Crystal record: Al5P2As3 (I-4m2)

The starting structure is that of AlAs (F-43m), with 2/5 of the As replaced by P in one ordered arrangement.

We optimised the atoms and lattice with plane-wave r2SCAN in VASP, keeping the symmetry. We then ran the hybrid HSE06 (VASP) on the result. For comparison we relaxed it with PBEsol (VASP).

Computing times, on virtual CPUs of a shared Intel Xeon server
Method | k-points | One run
r2SCAN (VASP) | 7×7×7 | 3.8 min on 1 CPU
PBEsol (VASP) | 7×7×7 | 59 s on 1 CPU
r2SCAN+D4 (VASP) | 7×7×7 | 5 min on 1 CPU
HSE06 (VASP) | 4×4×4 | 3.8 min on 4 CPUs
One run is the wall time to compute the 10-atom cell from scratch, at fixed geometry with those k-points, plus any analysis of its bands, orbitals and charges, which differs between methods.

The formation energy's elemental references include orthorhombic P.

The crystal is tetragonal (I-4m2). Its primitive cell in fractional coordinates:
a, b, c = 3.956, 3.956, 14.254 Å; α, β, γ = 82.02°, 97.98°, 90°
Al 0 0 0
Al 0.4042 0.5958 0.8084
Al 0.8014 0.1986 0.6029
Al 0.1986 0.8014 0.3971
Al 0.5958 0.4042 0.1916
P 0.9521 0.5479 0.9042
P 0.5479 0.9521 0.0958
As 0.3528 0.1472 0.7057
As 0.75 0.75 0.5
As 0.1472 0.3528 0.2943

At 0 K, PBEsol finds no imaginary vibration at the zone centre.

Property | Method and value
Band gap (eV) | r2SCAN gives 1.76, HSE06 gives 2.11, PBEsol gives 1.30
Formation energy (eV/atom) | r2SCAN gives −0.673, PBEsol gives −0.485
Volume per atom (Å³) | r2SCAN gives 21.88, PBEsol gives 21.90
Mean static permittivity | PBEsol gives 11.1
Bulk modulus (GPa) | PBEsol gives 78

In r2SCAN the gap is indirect; the valence edge is mainly As p.